Relaxed structures: RbHgScF6

A uniaxial stress strained RbHgScF6 along [11-20]. Positive strain is tensile. The atoms and the rest of the lattice relaxed, so that the only stress is the imposed one.

RbHgScF6 (P312), relaxed in vdW-DF-C09 (SIESTA):
{"group": "P312", "cell": {"a": 5.947, "c": 5.475}, "sites": [["F", "6l", 0.2968, 0.0305, 0.7078], ["Hg", "1f", "2/3", "1/3", 0.5], ["Rb", "1c", "1/3", "2/3", 0], ["Sc", "1b", 0, 0, 0.5]]}

RbHgScF6 (P312), -2.4% uniaxial strain along [11-20], relaxed in r2SCAN (our DFT code) (doubtful: two programs disagree under PBEsol):
{"group": "C2", "cell": {"a": 5.763, "b": 10.384, "c": 5.769, "beta": 90.75}, "sites": [["F", "4c", 0.1159, 0.5186, 0.3008], ["F", "4c", 0.1571, 0.8002, 0.3016], ["F", "4c", 0.2056, 0.1796, 0.3077], ["Hg", "2b", 0, 0.3375, 0.5], ["Rb", "2a", 0, 0, 0], ["Sc", "2b", 0, 0.6656, 0.5]]}

RbHgScF6 (P312), -2.4% uniaxial strain along [11-20], relaxed in PBEsol (our DFT code) (doubtful: two programs disagree under PBEsol):
{"group": "C2", "cell": {"a": 5.739, "b": 10.332, "c": 5.806, "beta": 90.67}, "sites": [["F", "4c", 0.1176, 0.5187, 0.3021], ["F", "4c", 0.1576, 0.8003, 0.3022], ["F", "4c", 0.2068, 0.1796, 0.307], ["Hg", "2b", 0, 0.3372, 0.5], ["Rb", "2a", 0, 0, 0], ["Sc", "2b", 0, 0.6656, 0.5]]}

RbHgScF6 (P312), -2.4% uniaxial strain along [11-20], relaxed in vdW-DF-C09 (SIESTA):
{"group": "C2", "cell": {"a": 5.804, "b": 10.453, "c": 5.527, "beta": 90.72}, "sites": [["F", "4c", 0.1135, 0.5192, 0.291], ["F", "4c", 0.1579, 0.7984, 0.2907], ["F", "4c", 0.2079, 0.1809, 0.2979], ["Hg", "2b", 0, 0.3376, 0.5], ["Rb", "2a", 0, 0.9995, 0], ["Sc", "2b", 0, 0.6658, 0.5]]}

RbHgScF6 (P312), -1.2% uniaxial strain along [11-20], relaxed in r2SCAN (our DFT code) (doubtful: two programs disagree under PBEsol):
{"group": "C2", "cell": {"a": 5.834, "b": 10.308, "c": 5.748, "beta": 90.37}, "sites": [["F", "4c", 0.1186, 0.5182, 0.3019], ["F", "4c", 0.1601, 0.8009, 0.3022], ["F", "4c", 0.2109, 0.1801, 0.3052], ["Hg", "2b", 0, 0.3355, 0.5], ["Rb", "2a", 0, 0, 0], ["Sc", "2b", 0, 0.6661, 0.5]]}

RbHgScF6 (P312), -1.2% uniaxial strain along [11-20], relaxed in PBEsol (our DFT code) (doubtful: two programs disagree under PBEsol):
{"group": "C2", "cell": {"a": 5.81, "b": 10.26, "c": 5.785, "beta": 90.33}, "sites": [["F", "4c", 0.1196, 0.5183, 0.3028], ["F", "4c", 0.1603, 0.801, 0.3028], ["F", "4c", 0.2116, 0.18, 0.3051], ["Hg", "2b", 0, 0.3353, 0.5], ["Rb", "2a", 0, 0, 0], ["Sc", "2b", 0, 0.6661, 0.5]]}

RbHgScF6 (P312), -1.2% uniaxial strain along [11-20], relaxed in vdW-DF-C09 (SIESTA):
{"group": "C2", "cell": {"a": 5.875, "b": 10.378, "c": 5.5, "beta": 90.3}, "sites": [["F", "4c", 0.1157, 0.5188, 0.2914], ["F", "4c", 0.1609, 0.7992, 0.2915], ["F", "4c", 0.2133, 0.1813, 0.2952], ["Hg", "2b", 0, 0.3356, 0.5], ["Rb", "2a", 0, 0.9996, 0], ["Sc", "2b", 0, 0.6663, 0.5]]}

RbHgScF6 (P312), +1.2% uniaxial strain along [11-20], relaxed in r2SCAN (our DFT code) (doubtful: two programs disagree under PBEsol):
{"group": "C2", "cell": {"a": 5.976, "b": 10.146, "c": 5.706, "beta": 90.36}, "sites": [["F", "4c", 0.1229, 0.4828, 0.6964], ["F", "4c", 0.1657, 0.1976, 0.6966], ["F", "4c", 0.221, 0.8187, 0.6996], ["Hg", "2b", 0, 0.6689, 0.5], ["Rb", "2a", 0, 0, 0], ["Sc", "2b", 0, 0.3328, 0.5]]}

RbHgScF6 (P312), +1.2% uniaxial strain along [11-20], relaxed in PBEsol (our DFT code) (doubtful: two programs disagree under PBEsol):
{"group": "C2", "cell": {"a": 5.951, "b": 10.11, "c": 5.743, "beta": 90.31}, "sites": [["F", "4c", 0.1223, 0.4827, 0.6963], ["F", "4c", 0.1649, 0.1976, 0.6962], ["F", "4c", 0.2203, 0.819, 0.6982], ["Hg", "2b", 0, 0.6686, 0.5], ["Rb", "2a", 0, 0, 0], ["Sc", "2b", 0, 0.3328, 0.5]]}

RbHgScF6 (P312), +1.2% uniaxial strain along [11-20], relaxed in vdW-DF-C09 (SIESTA):
{"group": "C2", "cell": {"a": 6.018, "b": 10.221, "c": 5.453, "beta": 90.37}, "sites": [["F", "4c", 0.1193, 0.4823, 0.7077], ["F", "4c", 0.1662, 0.1994, 0.7071], ["F", "4c", 0.2232, 0.8177, 0.71], ["Hg", "2b", 0, 0.6688, 0.5], ["Rb", "2a", 0, 0.9997, 0], ["Sc", "2b", 0, 0.3329, 0.5]]}

RbHgScF6 (P312), +2.4% uniaxial strain along [11-20], relaxed in r2SCAN (our DFT code) (doubtful: two programs disagree under PBEsol):
{"group": "C2", "cell": {"a": 6.047, "b": 10.062, "c": 5.686, "beta": 90.71}, "sites": [["F", "4c", 0.1245, 0.4834, 0.6958], ["F", "4c", 0.1681, 0.1968, 0.696], ["F", "4c", 0.2256, 0.8181, 0.7017], ["Hg", "2b", 0, 0.6712, 0.5], ["Rb", "2a", 0, 0.9999, 0], ["Sc", "2b", 0, 0.3322, 0.5]]}

RbHgScF6 (P312), +2.4% uniaxial strain along [11-20], relaxed in PBEsol (our DFT code) (doubtful: two programs disagree under PBEsol):
{"group": "C2", "cell": {"a": 6.022, "b": 10.033, "c": 5.724, "beta": 90.63}, "sites": [["F", "4c", 0.1231, 0.4832, 0.6961], ["F", "4c", 0.1668, 0.1969, 0.6957], ["F", "4c", 0.2242, 0.8185, 0.6995], ["Hg", "2b", 0, 0.6707, 0.5], ["Rb", "2a", 0, 0.9999, 0], ["Sc", "2b", 0, 0.3321, 0.5]]}

RbHgScF6 (P312), +2.4% uniaxial strain along [11-20], relaxed in vdW-DF-C09 (SIESTA):
{"group": "C2", "cell": {"a": 6.089, "b": 10.136, "c": 5.435, "beta": 90.68}, "sites": [["F", "4c", 0.1209, 0.4828, 0.7072], ["F", "4c", 0.1685, 0.1984, 0.7059], ["F", "4c", 0.2275, 0.8173, 0.7119], ["Hg", "2b", 0, 0.6711, 0.5], ["Rb", "2a", 0, 0.9995, 0], ["Sc", "2b", 0, 0.3324, 0.5]]}

RbHgScF6 (P312), +2.4% uniaxial strain along [11-20], other dimensions held, relaxed in r2SCAN (our DFT code) (doubtful: two programs disagree under PBEsol):
{"group": "C2", "cell": {"a": 6.047, "b": 10.228, "c": 5.728, "beta": 90.0}, "sites": [["F", "4c", 0.1201, 0.4829, 0.6942], ["F", "4c", 0.1654, 0.1985, 0.6943], ["F", "4c", 0.2211, 0.8177, 0.6973], ["Hg", "2b", 0, 0.6691, 0.5], ["Rb", "2a", 0, 0.0001, 0], ["Sc", "2b", 0, 0.3327, 0.5]]}

RbHgScF6 (P312), +2.4% uniaxial strain along [11-20], other dimensions held, relaxed in PBEsol (our DFT code) (doubtful: two programs disagree under PBEsol):
{"group": "C2", "cell": {"a": 6.022, "b": 10.185, "c": 5.764, "beta": 90.0}, "sites": [["F", "4c", 0.1192, 0.4828, 0.6943], ["F", "4c", 0.1647, 0.1985, 0.694], ["F", "4c", 0.2205, 0.818, 0.6959], ["Hg", "2b", 0, 0.6689, 0.5], ["Rb", "2a", 0, 0.0001, 0], ["Sc", "2b", 0, 0.3326, 0.5]]}

RbHgScF6 (P312), +2.4% uniaxial strain along [11-20], other dimensions held, relaxed in vdW-DF-C09 (SIESTA):
{"group": "C2", "cell": {"a": 6.089, "b": 10.3, "c": 5.477, "beta": 90.0}, "sites": [["F", "4c", 0.1191, 0.4822, 0.7036], ["F", "4c", 0.1662, 0.2001, 0.7043], ["F", "4c", 0.2238, 0.8166, 0.7086], ["Hg", "2b", 0, 0.6693, 0.5], ["Rb", "2a", 0, 0.0001, 0], ["Sc", "2b", 0, 0.3328, 0.5]]}
